Trigonal LaScSe3 from first principles

LaScSe3 was derived from LaScO3 (P3m1; itself made from La2O3 by substitution) by replacing O by Se.

Method
PBEsol: plane-wave DFT (Quantum ESPRESSO), gave the structure
SevenNet-l3i5: machine-learned potential, relaxed for itself
r2SCAN: meta-GGA DFT (VASP), at the PBEsol geometry

Computing times, on virtual CPUs of a shared server
Method | k-points | One run
PBEsol (Quantum ESPRESSO) | 7×7×4 | 3.6 min on 1 CPU
r2SCAN (VASP) | 7×7×4 | not given
SevenNet-l3i5 | n/a | under 1 s on 1 CPU
One run is the wall time to compute the 5-atom cell from scratch, at fixed geometry with those k-points, plus any analysis of its bands, orbitals and charges, which differs between methods.

A machine-learned potential finds that this structure, once disturbed, distorts and gains at least 45 meV per atom.

Structure
The crystal is trigonal (P3m1). Its primitive cell in POSCAR format:
LaScSe3
1.0
4.6019 0 0
-2.301 3.9854 0
0 0 6.9322
Se Sc La
3 1 1
Direct
0 0 0.3732
0.6667 0.3333 0.6975
0.3333 0.6667 0.9794
0 0 0.7503
0.6667 0.3333 0.1997

La has 8 Se at 2.92 to 3.48 Å; Sc has 7 Se at 2.61 to 3.10 Å.

Stability
At 0 K, SevenNet-l3i5 finds it unstable against strain.

Properties
Band gap (eV): PBEsol gives 1.32, r2SCAN gives 1.69
Formation energy (eV/atom): PBEsol gives −1.700, SevenNet-l3i5 gives −1.703
Volume per atom (Å³): PBEsol gives 25.43, SevenNet-l3i5 gives 27.55
Harmonic-mean electron mass (m_e): PBEsol gives 1.350, r2SCAN gives 1.414
Harmonic-mean hole mass (m_e): PBEsol gives 0.48, r2SCAN gives 0.51

In PBEsol the gap is indirect; the valence edge is mainly Se p; the conduction edge is mainly Sc d. PBEsol in the program GPAW has no result, as it didn't converge within the allowed steps. PBE in the program GPAW has no result, as it didn't converge within the allowed steps.